Relaxed structures: Mg3Zn4O7

One point defect at a time was put into Mg3Zn4O7: O vacancy (next to 6 Zn); Zn-on-Mg antisite (site 1 of 2); Zn vacancy (site 2 of 2). The perfect cell has 28 atoms. Its lattice was held, and the atoms relaxed.

Mg3Zn4O7 (C2/m), relaxed in r2SCAN:
{"group": "C2/m", "cell": {"a": 13.063, "b": 3.004, "c": 7.338, "beta": 111.97}, "sites": [["Mg", "2c", 0, 0, 0.5], ["Mg", "4i", 0.2156, 0.5, 0.6443], ["O", "2a", 0, 0, 0], ["O", "4i", 0.0713, 0.5, 0.7091], ["O", "4i", 0.1446, 0, 0.4342], ["O", "4i", 0.2152, 0.5, 0.1463], ["Zn", "4i", 0.0711, 0.5, 0.2174], ["Zn", "4i", 0.1426, 0, 0.9287]]}

Mg3Zn4O7 (C2/m), relaxed in PBEsol:
{"group": "C2/m", "cell": {"a": 13.075, "b": 3.008, "c": 7.336, "beta": 112.0}, "sites": [["Mg", "2c", 0, 0, 0.5], ["Mg", "4i", 0.2159, 0.5, 0.6451], ["O", "2a", 0, 0, 0], ["O", "4i", 0.0714, 0.5, 0.7096], ["O", "4i", 0.1446, 0, 0.4341], ["O", "4i", 0.2148, 0.5, 0.1455], ["Zn", "4i", 0.071, 0.5, 0.2175], ["Zn", "4i", 0.1425, 0, 0.9288]]}

Mg3Zn4O7 (C2/m), relaxed in r2SCAN+D3(BJ)-ATM:
{"group": "C2/m", "cell": {"a": 13.029, "b": 2.996, "c": 7.319, "beta": 111.97}, "sites": [["Mg", "2c", 0, 0, 0.5], ["Mg", "4i", 0.2156, 0.5, 0.6443], ["O", "2a", 0, 0, 0], ["O", "4i", 0.0713, 0.5, 0.709], ["O", "4i", 0.1446, 0, 0.4342], ["O", "4i", 0.2152, 0.5, 0.1464], ["Zn", "4i", 0.0712, 0.5, 0.2174], ["Zn", "4i", 0.1426, 0, 0.9286]]}

A neutral O vacancy (next to 6 Zn) in Mg3Zn4O7 (C2/m), 28-atom cell, relaxed in r2SCAN:
{"group": "P-1", "cell": {"a": 6.008, "b": 6.702, "c": 7.929, "alpha": 65.02, "beta": 67.73, "gamma": 77.05}, "sites": [["Mg", "2i", 0.0375, 0.5704, 0.6434], ["Mg", "2i", 0.2521, 0.9983, 0.498], ["Mg", "2i", 0.4658, 0.4327, 0.3557], ["O", "1d", 0.5, 0, 0], ["O", "2i", 0.0686, 0.1424, 0.291], ["O", "2i", 0.1453, 0.289, 0.5654], ["O", "2i", 0.214, 0.4318, 0.8549], ["O", "2i", 0.2839, 0.5697, 0.1465], ["O", "2i", 0.3566, 0.7127, 0.4309], ["O", "2i", 0.4305, 0.8563, 0.71], ["Zn", "2i", 0.0998, 0.7296, 0.9333], ["Zn", "2i", 0.1708, 0.8621, 0.2107], ["Zn", "2i", 0.3119, 0.1377, 0.7899], ["Zn", "2i", 0.3914, 0.2877, 0.0704]]}

A neutral O vacancy (next to 6 Zn) in Mg3Zn4O7 (C2/m), 28-atom cell, relaxed in PBEsol:
{"group": "P-1", "cell": {"a": 6.016, "b": 6.708, "c": 7.928, "alpha": 104.64, "beta": 112.29, "gamma": 102.96}, "sites": [["Mg", "2i", 0.179, 0.4336, 0.6452], ["Mg", "2i", 0.2499, 0.9982, 0.5021], ["Mg", "2i", 0.3183, 0.5696, 0.3558], ["O", "1d", 0.5, 0, 0], ["O", "2i", 0.0694, 0.5692, 0.8559], ["O", "2i", 0.1409, 0.1441, 0.7107], ["O", "2i", 0.2127, 0.713, 0.5694], ["O", "2i", 0.2893, 0.2888, 0.4347], ["O", "2i", 0.3591, 0.8573, 0.2905], ["O", "2i", 0.4295, 0.4294, 0.1456], ["Zn", "2i", 0.0327, 0.2683, 0.9339], ["Zn", "2i", 0.1016, 0.8628, 0.7903], ["Zn", "2i", 0.3809, 0.1374, 0.2105], ["Zn", "2i", 0.4616, 0.7123, 0.0702]]}

A neutral O vacancy (next to 6 Zn) in Mg3Zn4O7 (C2/m), 28-atom cell, relaxed in r2SCAN+D3(BJ)-ATM:
{"group": "P-1", "cell": {"a": 5.993, "b": 6.685, "c": 7.908, "alpha": 65.02, "beta": 67.74, "gamma": 77.05}, "sites": [["Mg", "2i", 0.0376, 0.5705, 0.6433], ["Mg", "2i", 0.2522, 0.9983, 0.4979], ["Mg", "2i", 0.4659, 0.4327, 0.3557], ["O", "1d", 0.5, 0, 0], ["O", "2i", 0.0685, 0.1425, 0.2911], ["O", "2i", 0.1454, 0.289, 0.5653], ["O", "2i", 0.2139, 0.4319, 0.8549], ["O", "2i", 0.2838, 0.5698, 0.1466], ["O", "2i", 0.3567, 0.7128, 0.4308], ["O", "2i", 0.4305, 0.8563, 0.71], ["Zn", "2i", 0.0995, 0.7302, 0.9334], ["Zn", "2i", 0.1705, 0.8623, 0.2103], ["Zn", "2i", 0.3114, 0.1376, 0.7903], ["Zn", "2i", 0.3913, 0.2879, 0.0704]]}

A neutral Zn-on-Mg antisite (site 1 of 2) in Mg3Zn4O7 (C2/m), 28-atom cell, relaxed in r2SCAN:
28
Lattice="0 -6.0084 0 6.5314 -1.5021 0.0025 -2.7475 3.0042 6.804" pbc="T T T"
O -0.001 -3.002 0.001
O 0.004 -0.002 0.005
Zn 4.471 -4.506 0.487
Zn 4.471 -1.502 0.488
O 2.406 -4.492 0.981
O 2.405 -1.516 0.98
Zn 0.346 -4.506 1.478
Zn 0.332 -1.503 1.48
O 4.821 -6.007 1.972
O 4.795 -3.005 1.981
Mg 2.739 -3.004 2.421
Zn 2.737 0 2.429
O 0.7 -3.003 2.954
O 0.674 -0.001 2.959
Mg 5.155 -4.507 3.403
Mg 5.144 -1.501 3.402
O 3.092 -4.49 3.871
O 3.091 -1.518 3.871
Mg 1.047 -4.506 4.382
Mg 1.048 -1.502 4.383
O -1.015 -1.503 4.824
O -1.02 1.503 4.82
Zn 3.455 -3.006 5.349
Zn 3.45 0.002 5.331
O 1.372 -3.005 5.813
O 1.378 0.001 5.804
Zn -0.686 -3.006 6.32
Zn -0.691 0.002 6.298

A neutral Zn-on-Mg antisite (site 1 of 2) in Mg3Zn4O7 (C2/m), 28-atom cell, relaxed in PBEsol:
28
Lattice="0 -6.0156 0 6.5373 -1.5039 0.0021 -2.7504 3.0078 6.8005" pbc="T T T"
O 0.001 -3.005 0.001
O 0.004 -0.002 0.005
Zn 4.476 -4.512 0.486
Zn 4.476 -1.503 0.487
O 2.406 -4.5 0.977
O 2.404 -1.515 0.976
Zn 0.346 -4.511 1.478
Zn 0.33 -1.504 1.48
O 4.823 -6.015 1.967
O 4.799 -3.009 1.976
Mg 2.738 -3.008 2.414
Zn 2.736 0 2.425
O 0.7 -3.007 2.952
O 0.675 -0.001 2.955
Mg 5.158 -4.513 3.4
Mg 5.146 -1.502 3.399
O 3.096 -4.497 3.869
O 3.094 -1.519 3.869
Mg 1.052 -4.512 4.383
Mg 1.052 -1.503 4.384
O -1.016 -1.505 4.824
O -1.02 1.505 4.82
Zn 3.461 -3.01 5.348
Zn 3.456 0.002 5.328
O 1.377 -3.009 5.814
O 1.381 0.001 5.807
Zn -0.687 -3.01 6.318
Zn -0.693 0.002 6.293

A neutral Zn-on-Mg antisite (site 1 of 2) in Mg3Zn4O7 (C2/m), 28-atom cell, relaxed in r2SCAN+D3(BJ)-ATM:
28
Lattice="0 -5.9927 0 6.5145 -1.4982 0.0024 -2.7404 2.9963 6.7862" pbc="T T T"
O -0.001 -2.994 0.001
O 0.004 -0.002 0.006
Zn 4.459 -4.494 0.486
Zn 4.459 -1.498 0.487
O 2.399 -4.48 0.979
O 2.399 -1.512 0.978
Zn 0.345 -4.494 1.475
Zn 0.331 -1.499 1.476
O 4.809 -5.992 1.968
O 4.782 -2.997 1.976
Mg 2.731 -2.996 2.414
Zn 2.729 0 2.422
O 0.699 -2.995 2.947
O 0.672 -0.001 2.952
Mg 5.142 -4.495 3.394
Mg 5.131 -1.497 3.393
O 3.084 -4.478 3.861
O 3.083 -1.515 3.861
Mg 1.045 -4.495 4.37
Mg 1.045 -1.498 4.371
O -1.012 -1.499 4.811
O -1.017 1.499 4.806
Zn 3.446 -2.998 5.334
Zn 3.442 0.002 5.316
O 1.368 -2.998 5.798
O 1.375 0.001 5.788
Zn -0.684 -2.998 6.303
Zn -0.689 0.002 6.281

A neutral Zn vacancy (site 2 of 2) in Mg3Zn4O7 (C2/m), 28-atom cell, spin-polarized, relaxed in r2SCAN:
27
Lattice="0 -6.0084 0 6.5314 -1.5021 0.0025 -2.7475 3.0042 6.804" pbc="T T T"
Zn 4.541 -4.545 0.531
Zn 4.528 -1.46 0.525
O 2.554 -4.499 0.927
O 2.372 -1.513 0.985
Zn 0.346 -1.498 1.539
O 4.663 -6.009 1.976
O 4.806 -2.993 1.99
Mg 2.684 -3.025 2.402
Mg 2.657 0.025 2.393
O 0.72 -2.917 3.017
O 0.708 -0.088 3.02
Mg -1.323 -3.037 3.345
Mg -1.328 0.032 3.354
O 3.078 -4.516 3.858
O 3.121 -1.492 3.9
Mg 1.021 -4.504 4.327
Mg 1.041 -1.505 4.431
O -0.993 1.506 4.809
O -1.053 -1.508 4.873
Zn 3.44 0.004 5.267
Zn 3.467 -3.012 5.368
O 1.409 -3.025 5.818
O 1.353 0.009 5.84
Zn -0.714 -2.982 6.354
Zn -0.711 -0.017 6.351
O 3.742 -1.386 6.722
O 3.767 1.383 6.69

A neutral Zn vacancy (site 2 of 2) in Mg3Zn4O7 (C2/m), 28-atom cell, spin-polarized, relaxed in PBEsol:
27
Lattice="0 -6.0156 0 6.5373 -1.5039 0.0021 -2.7504 3.0078 6.8005" pbc="T T T"
Zn 4.548 -4.554 0.532
Zn 4.537 -1.464 0.523
O 2.556 -4.503 0.915
O 2.371 -1.513 0.978
Zn 0.342 -1.501 1.535
O 4.665 -6.027 1.976
O 4.812 -2.998 1.984
Mg 2.684 -3.03 2.395
Mg 2.657 0.026 2.386
O 0.717 -2.92 3.015
O 0.708 -0.088 3.02
Mg -1.326 -3.042 3.342
Mg -1.331 0.03 3.353
O 3.085 -4.518 3.852
O 3.125 -1.503 3.897
Mg 1.025 -4.509 4.33
Mg 1.047 -1.505 4.433
O -0.993 1.51 4.816
O -1.055 -1.511 4.87
Zn 3.445 0.005 5.266
Zn 3.471 -3.015 5.365
O 1.413 -3.029 5.819
O 1.353 0.02 5.842
Zn -0.717 -0.02 6.35
Zn -0.721 -2.983 6.353
O 3.748 -1.39 6.719
O 3.77 1.393 6.69

A neutral Zn vacancy (site 2 of 2) in Mg3Zn4O7 (C2/m), 28-atom cell, spin-polarized, relaxed in r2SCAN+D3(BJ)-ATM:
27
Lattice="0 -5.9927 0 6.5145 -1.4982 0.0024 -2.7404 2.9963 6.7862" pbc="T T T"
Zn 4.53 -4.533 0.53
Zn 4.516 -1.457 0.524
O 2.546 -4.487 0.925
O 2.369 -1.509 0.982
Zn 0.344 -1.494 1.533
O 4.653 -5.993 1.972
O 4.792 -2.985 1.985
Mg 2.678 -3.017 2.396
Mg 2.651 0.026 2.387
O 0.716 -2.91 3.006
O 0.706 -0.085 3.01
Mg -1.32 -3.028 3.337
Mg -1.325 0.032 3.345
O 3.071 -4.503 3.848
O 3.112 -1.49 3.888
Mg 1.018 -4.492 4.315
Mg 1.039 -1.501 4.418
O -0.991 1.502 4.799
O -1.049 -1.504 4.857
Zn 3.431 0.004 5.255
Zn 3.458 -3.005 5.355
O 1.404 -3.018 5.802
O 1.351 0.008 5.825
Zn -0.712 -2.974 6.338
Zn -0.711 -0.018 6.334
O 3.733 -1.387 6.708
O 3.759 1.382 6.678
